Relaxed structures: SrGaAl2As

Films of SrGaAl2As with (11-20) faces were cut to different thicknesses. Each has the bulk's composition, and bare surfaces. Indices refer to the conventional cell of the ordered crystal (P3m1). The in-plane lattice was held at the bulk's, and all atoms relaxed.

SrGaAl2As (P3m1), relaxed in PBEsol (GPAW):
{"group": "P3m1", "cell": {"a": 4.242, "c": 7.437}, "sites": [["Al", "1a", 0, 0, 0.6105], ["Al", "1b", "1/3", "2/3", 0.366], ["As", "1b", "1/3", "2/3", 0.7388], ["Ga", "1a", 0, 0, 0.2721], ["Sr", "1c", "2/3", "1/3", 0.0126]]}

The (11-20) surface of SrGaAl2As (P3m1), 4.2 Å film, relaxed in r2SCAN (VASP):
10
Lattice="7.5344 0 0 0 7.3318 0 0 0 15.1205" pbc="T T F"
Ga 5.497 6.009 6.152
Sr 7.457 1.356 6.589
Al 3.007 5.937 6.638
As 2.012 3.688 6.651
Al 4.63 3.783 7.027
Al 4.63 0.117 8.093
As 2.012 0.022 8.469
Al 3.007 2.271 8.483
Sr 7.457 5.022 8.532
Ga 5.497 2.344 8.968

The (11-20) surface of SrGaAl2As (P3m1), 4.2 Å film, relaxed in PBEsol (GPAW):
10
Lattice="7.4368 0 0 0 7.347 0 0 0 15.1205" pbc="T T F"
Ga 5.468 6.026 6.104
Sr 7.362 1.36 6.624
As 1.966 3.688 6.629
Al 2.939 5.963 6.608
Al 4.575 3.779 7.014
Al 4.575 0.106 8.107
As 1.966 0.014 8.492
Al 2.939 2.29 8.512
Sr 7.362 5.034 8.497
Ga 5.468 2.352 9.016

The (11-20) surface of SrGaAl2As (P3m1), 6.4 Å film, relaxed in r2SCAN (VASP):
15
Lattice="7.5344 0 0 0 7.3318 0 0 0 17.241" pbc="T T F"
Ga 5.434 6.175 6.185
Sr 0.002 1.27 6.395
As 2.107 3.644 6.523
Al 2.984 6.035 6.59
Al 4.603 3.851 6.833
As 1.952 0.054 8.621
Ga 5.492 2.237 8.621
Al 2.855 2.453 8.621
Sr 7.487 4.863 8.621
Al 4.694 7.097 8.621
Al 4.603 3.851 10.408
As 2.107 3.644 10.718
Al 2.984 6.035 10.651
Sr 0.002 1.27 10.846
Ga 5.434 6.175 11.056

The (11-20) surface of SrGaAl2As (P3m1), 6.4 Å film, relaxed in PBEsol (GPAW):
15
Lattice="7.4368 0 0 0 7.347 0 0 0 17.241" pbc="T T F"
Ga 5.397 6.24 6.142
Sr 0.095 1.25 6.38
As 2.078 3.649 6.505
Al 2.844 6.112 6.488
Al 4.543 3.929 6.963
As 1.903 0.029 8.621
Ga 5.465 2.129 8.621
Al 2.772 2.44 8.621
Sr 7.42 4.84 8.621
Al 4.586 6.981 8.621
Al 4.543 3.929 10.279
As 2.078 3.649 10.736
Al 2.844 6.112 10.753
Sr 0.095 1.25 10.862
Ga 5.397 6.24 11.099

The (11-20) surface of SrGaAl2As (P3m1), 8.5 Å film, relaxed in r2SCAN (VASP):
20
Lattice="7.5344 0 0 0 7.3318 0 0 0 19.3615" pbc="T T F"
Ga 5.41 6.173 6.21
Sr 0.002 1.257 6.484
As 2.115 3.643 6.576
Al 2.965 6.053 6.658
Al 4.588 3.864 6.832
Sr 7.437 4.871 8.474
Ga 5.481 2.346 8.631
Al 2.94 2.418 8.65
Al 4.769 7.248 8.572
As 1.966 0.009 8.674
As 1.966 3.675 10.688
Ga 5.481 6.011 10.731
Al 2.94 6.084 10.712
Al 4.769 3.582 10.789
Sr 7.437 1.205 10.888
Al 4.588 0.198 12.529
Al 2.965 2.387 12.704
As 2.115 7.309 12.786
Sr 0.002 4.923 12.878
Ga 5.41 2.507 13.151

The (11-20) surface of SrGaAl2As (P3m1), 8.5 Å film, relaxed in PBEsol (GPAW):
20
Lattice="7.4368 0 0 0 7.347 0 0 0 19.3615" pbc="T T F"
Ga 5.372 6.205 6.171
Sr 0.035 1.251 6.508
As 2.062 3.651 6.558
Al 2.885 6.08 6.64
Al 4.54 3.882 6.829
Sr 7.347 4.878 8.469
Ga 5.457 2.338 8.633
Al 2.882 2.424 8.644
Al 4.7 7.242 8.565
As 1.905 0.009 8.69
As 1.905 3.682 10.672
Ga 5.457 6.011 10.728
Al 2.882 6.097 10.717
Al 4.7 3.569 10.797
Sr 7.347 1.204 10.893
Al 4.54 0.208 12.532
Al 2.885 2.407 12.721
As 2.062 7.325 12.804
Sr 0.035 4.925 12.853
Ga 5.372 2.532 13.191
